Relaxed structures: RbKAgP

One point defect at a time was put into RbKAgP: Ag-on-Rb antisite; Ag vacancy; P-on-Ag antisite. The perfect cell has 32 atoms. Its lattice was held, and the atoms relaxed.

RbKAgP (Amm2), relaxed in r2SCAN+D3(BJ)-ATM:
{"group": "Amm2", "cell": {"a": 5.963, "b": 10.015, "c": 7.778}, "sites": [["Ag", "4c", 0.2507, 0, 0.6358], ["K", "4e", 0.5, 0.1696, 0.2796], ["P", "2a", 0, 0, 0.3876], ["P", "2b", 0.5, 0, 0.8848], ["Rb", "4d", 0, 0.171, 0.0006]]}

A neutral Ag-on-Rb antisite in RbKAgP (Amm2), 32-atom cell, relaxed in r2SCAN:
32
Lattice="6.0185 0 -7.8318 6.0185 0 7.8318 0 -10.1054 0" pbc="T T T"
Rb 6.019 -8.367 -7.827
Rb 6.019 -1.693 -7.787
P 6.019 -0.005 -4.766
Rb 6.019 -6.774 -3.833
Rb 6.019 -3.326 -3.773
Ag 4.492 -10.06 -2.858
Ag 7.545 -10.06 -2.858
K 2.492 -3.25 -2.031
K 9.545 -3.25 -2.031
K 3.074 -6.643 -1.573
K 8.963 -6.643 -1.573
P 2.983 -10.008 -0.938
P 9.054 -10.008 -0.938
P 6.019 -5.131 -0.747
Rb 6.019 -1.8 -0.24
Rb 6.019 -8.463 0.118
Ag 1.546 -5.041 1.172
Ag 4.559 -4.98 1.216
Ag 7.478 -4.98 1.216
Ag 10.491 -5.041 1.172
K 3 -1.817 2.137
K 9.037 -1.817 2.137
K 2.961 -8.43 2.258
K 9.076 -8.43 2.258
Ag 6.019 -3.079 2.903
P 3.036 -5.094 3.106
P 9.001 -5.094 3.106
P 6.019 -0.559 3.087
Rb 6.019 -6.591 4.081
Ag 4.524 -0.101 4.972
Ag 7.513 -0.101 4.972
P 6.019 -5.053 7.134

A neutral Ag-on-Rb antisite in RbKAgP (Amm2), 32-atom cell, relaxed in PBEsol:
32
Lattice="5.9567 0 -7.7291 5.9567 0 7.7291 0 -10.0232 0" pbc="T T T"
Rb 5.957 -1.681 -7.679
P 5.957 -10.019 -4.709
Rb 5.957 -6.716 -3.792
Rb 5.957 -3.287 -3.729
Ag 4.447 -9.975 -2.819
Ag 7.467 -9.975 -2.819
K 2.461 -3.22 -2.005
K 9.452 -3.22 -2.005
K 3.045 -6.604 -1.55
K 8.869 -6.604 -1.55
P 2.951 -9.925 -0.919
P 8.962 -9.925 -0.919
P 5.957 -5.101 -0.749
Rb 5.957 -1.804 -0.237
Rb 5.957 -8.401 0.11
Ag 1.532 -4.993 1.161
Ag 10.381 -4.993 1.161
Ag 4.509 -4.941 1.192
Ag 7.404 -4.941 1.192
K 2.976 -1.802 2.114
K 8.937 -1.802 2.114
K 2.932 -8.344 2.232
K 8.981 -8.344 2.232
Ag 5.957 -3.077 2.86
P 3.011 -5.042 3.073
P 8.902 -5.042 3.073
P 5.957 -0.592 3.05
Rb 5.957 -6.509 4.029
Ag 4.479 -0.102 4.906
Ag 7.435 -0.102 4.906
P 5.957 -5.015 7.041
Rb 5.957 -8.296 7.724

A neutral Ag-on-Rb antisite in RbKAgP (Amm2), 32-atom cell, relaxed in r2SCAN+D3(BJ)-ATM:
32
Lattice="5.9626 0 -7.7782 5.9626 0 7.7782 0 -10.0147 0" pbc="T T T"
Rb 5.963 -8.293 -7.766
Rb 5.963 -1.688 -7.746
P 5.963 -0.002 -4.751
Rb 5.963 -6.711 -3.815
Rb 5.963 -3.288 -3.755
Ag 4.453 -9.968 -2.835
Ag 7.472 -9.968 -2.835
K 2.522 -3.226 -1.985
K 9.404 -3.226 -1.985
K 3.037 -6.597 -1.583
K 8.888 -6.597 -1.583
P 2.962 -9.923 -0.906
P 8.963 -9.923 -0.906
P 5.963 -5.073 -0.78
Rb 5.963 -1.774 -0.213
Rb 5.963 -8.369 0.127
Ag 1.536 -4.993 1.157
Ag 10.389 -4.993 1.157
Ag 4.515 -4.934 1.189
Ag 7.41 -4.934 1.189
K 2.967 -1.793 2.122
K 8.958 -1.793 2.122
K 2.943 -8.352 2.228
K 8.982 -8.352 2.228
Ag 5.963 -3.068 2.932
P 3.021 -5.041 3.094
P 8.904 -5.041 3.094
P 5.963 -0.539 3.058
Rb 5.963 -6.579 4.048
Ag 4.477 -0.094 4.944
Ag 7.448 -0.094 4.944
P 5.963 -5.012 7.061

A neutral Ag vacancy in RbKAgP (Amm2), 32-atom cell, relaxed in r2SCAN:
31
Lattice="6.0185 0 -7.8318 6.0185 0 7.8318 0 -10.1054 0" pbc="T T T"
P 5.912 0 -4.857
Rb 6.013 -6.798 -3.918
Rb 6.013 -3.307 -3.918
Ag 4.454 0 -2.955
K 3.014 -6.758 -1.719
K 9.069 -6.774 -1.685
K 3.014 -3.347 -1.719
K 9.069 -3.331 -1.685
P 3.033 0 -0.971
P 6.028 -5.053 -0.861
P 9.099 0 -0.818
Rb 6.046 -8.405 -0.072
Rb 6.046 -1.7 -0.072
Rb 0.061 -8.366 -0.003
Rb 0.061 -1.739 -0.003
Ag 1.515 -5.053 1.067
Ag 4.514 -5.053 1.065
Ag 7.534 -5.053 1.065
Ag 10.542 -5.053 1.07
K 8.998 -8.378 2.179
K 8.998 -1.727 2.179
K 2.98 -8.413 2.266
K 2.98 -1.693 2.266
P 3.01 -5.053 3.001
P 9.036 -5.053 2.998
P 5.92 0 3.076
Rb 6.023 -6.775 3.907
Rb 6.023 -3.33 3.907
Ag 7.499 0 4.955
Ag 4.498 0 5.076
P 6.028 -5.053 6.967

A neutral Ag vacancy in RbKAgP (Amm2), 32-atom cell, relaxed in PBEsol:
31
Lattice="5.9567 0 -7.7291 5.9567 0 7.7291 0 -10.0232 0" pbc="T T T"
P 5.855 0 -4.798
Rb 5.948 -6.746 -3.873
Rb 5.948 -3.277 -3.873
Ag 4.408 0 -2.916
K 2.982 -6.713 -1.693
K 8.977 -6.728 -1.66
K 2.982 -3.311 -1.693
K 8.977 -3.295 -1.66
P 3.001 0 -0.952
P 5.965 -5.012 -0.859
P 9.001 0 -0.8
Rb 5.983 -8.332 -0.073
Rb 5.983 -1.691 -0.073
Rb 0.059 -8.295 -0.003
Rb 0.059 -1.728 -0.003
Ag 7.455 -5.012 1.05
Ag 1.498 -5.012 1.053
Ag 4.469 -5.012 1.05
Ag 10.433 -5.012 1.055
K 2.952 -8.336 2.24
K 8.91 -8.304 2.151
K 2.952 -1.688 2.24
K 8.91 -1.72 2.151
P 2.98 -5.012 2.967
P 8.942 -5.012 2.964
P 5.857 0 3.031
Rb 5.962 -6.725 3.852
Rb 5.962 -3.299 3.852
Ag 7.421 0 4.89
Ag 4.456 0 5.014
P 5.965 -5.012 6.869

A neutral Ag vacancy in RbKAgP (Amm2), 32-atom cell, relaxed in r2SCAN+D3(BJ)-ATM:
31
Lattice="5.9626 0 -7.7782 5.9626 0 7.7782 0 -10.0147 0" pbc="T T T"
P 5.87 0 -4.827
Rb 5.962 -6.742 -3.881
Rb 5.962 -3.272 -3.881
Ag 4.421 0 -2.927
K 2.986 -6.699 -1.714
K 8.981 -6.716 -1.688
K 2.986 -3.316 -1.714
K 8.981 -3.298 -1.688
P 5.974 -5.007 -0.868
P 3.005 0 -0.943
P 9.004 0 -0.81
Rb 5.991 -8.327 -0.068
Rb 5.991 -1.688 -0.068
Rb 0.057 -8.288 0
Rb 0.057 -1.727 0
Ag 1.501 -5.007 1.062
Ag 4.473 -5.007 1.061
Ag 7.467 -5.007 1.063
Ag 10.443 -5.007 1.066
K 2.95 -8.336 2.237
K 8.911 -8.3 2.16
K 2.95 -1.678 2.237
K 8.911 -1.715 2.16
P 2.982 -5.007 3
P 8.954 -5.007 3.001
P 5.87 0 3.035
Rb 5.966 -6.718 3.887
Rb 5.966 -3.297 3.887
Ag 7.431 0 4.923
Ag 4.449 0 5.031
P 5.97 -5.007 6.905

A neutral P-on-Ag antisite in RbKAgP (Amm2), 32-atom cell, relaxed in r2SCAN:
32
Lattice="6.0185 0 -7.8318 6.0185 0 7.8318 0 -10.1054 0" pbc="T T T"
Rb 5.982 -1.678 -7.778
Rb 6.022 -8.314 -7.747
P 6.304 -9.93 -4.321
Rb 5.977 -6.637 -3.906
Rb 6.027 -3.251 -3.92
P 7.888 -0.755 -2.972
Ag 4.385 -10.025 -2.835
K 8.995 -6.695 -1.769
K 2.97 -6.767 -1.684
K 9.018 -3.373 -1.749
K 2.973 -3.341 -1.712
P 8.946 -9.944 -1.112
P 5.995 -5.054 -0.871
P 2.907 -0.013 -0.884
Rb 6.102 -1.694 -0.207
Rb 5.974 -8.407 -0.139
Ag 4.493 -5.092 1.053
Ag 1.485 -5.047 1.066
Ag 7.487 -5.03 1.062
Ag 10.485 -5.007 1.072
K 3.161 -1.814 2.109
K 8.892 -8.308 2.197
K 3.01 -8.534 2.342
K 8.885 -1.744 2.252
P 2.995 -5.143 2.976
P 8.98 -5.02 3.003
P 6.086 0 2.959
Rb 5.986 -6.784 3.925
Rb 5.949 -3.316 3.918
Ag 4.579 -10.042 4.911
Ag 7.479 -10.099 4.97
P 5.981 -4.998 6.983

A neutral P-on-Ag antisite in RbKAgP (Amm2), 32-atom cell, relaxed in PBEsol:
32
Lattice="5.9567 0 -7.7291 5.9567 0 7.7291 0 -10.0232 0" pbc="T T T"
Rb 5.959 -8.245 -7.655
Rb 5.922 -1.673 -7.683
P 6.267 -9.838 -4.242
Rb 5.914 -6.579 -3.865
Rb 5.981 -3.207 -3.866
P 7.848 -0.744 -2.904
Ag 4.338 -9.947 -2.805
K 2.941 -6.718 -1.666
K 8.906 -6.681 -1.739
K 8.937 -3.362 -1.712
K 2.941 -3.303 -1.695
P 8.873 -9.883 -1.017
P 5.938 -5.017 -0.868
P 2.866 -0.009 -0.882
Rb 6.039 -1.687 -0.212
Rb 5.919 -8.341 -0.145
Ag 4.45 -5.045 1.036
Ag 7.413 -4.988 1.047
Ag 1.471 -5.004 1.05
Ag 10.384 -4.966 1.059
K 3.121 -1.796 2.077
K 8.793 -8.232 2.171
K 8.785 -1.728 2.219
K 2.976 -8.436 2.277
P 5.992 -10.018 2.914
P 2.967 -5.09 2.944
P 8.891 -4.973 2.969
Rb 5.922 -6.73 3.866
Rb 5.891 -3.285 3.861
Ag 4.48 -9.992 4.835
Ag 7.376 -10.007 4.897
P 5.923 -4.961 6.882

A neutral P-on-Ag antisite in RbKAgP (Amm2), 32-atom cell, relaxed in r2SCAN+D3(BJ)-ATM:
32
Lattice="5.9626 0 -7.7782 5.9626 0 7.7782 0 -10.0147 0" pbc="T T T"
Rb 5.967 -8.241 -7.679
Rb 5.925 -1.663 -7.705
P 6.262 -9.844 -4.315
Rb 5.921 -6.587 -3.875
Rb 5.966 -3.224 -3.887
P 7.823 -0.746 -2.936
Ag 4.347 -9.937 -2.831
K 8.912 -6.652 -1.767
K 2.941 -6.704 -1.689
K 8.939 -3.355 -1.734
K 2.942 -3.304 -1.712
P 8.869 -9.861 -1.057
P 5.938 -5.012 -0.879
P 2.886 -0.009 -0.87
Rb 6.037 -1.685 -0.191
Rb 5.919 -8.332 -0.135
Ag 4.449 -5.046 1.048
Ag 1.473 -5 1.061
Ag 7.417 -4.986 1.057
Ag 10.388 -4.963 1.067
K 3.121 -1.793 2.091
K 8.815 -8.233 2.164
K 8.81 -1.722 2.217
K 2.997 -8.439 2.292
P 6.021 -10.009 2.923
P 2.966 -5.091 2.978
P 8.896 -4.972 3.002
Rb 5.935 -6.723 3.905
Rb 5.889 -3.277 3.897
Ag 4.516 -9.961 4.874
Ag 7.401 -10.005 4.935
P 5.926 -4.954 6.921
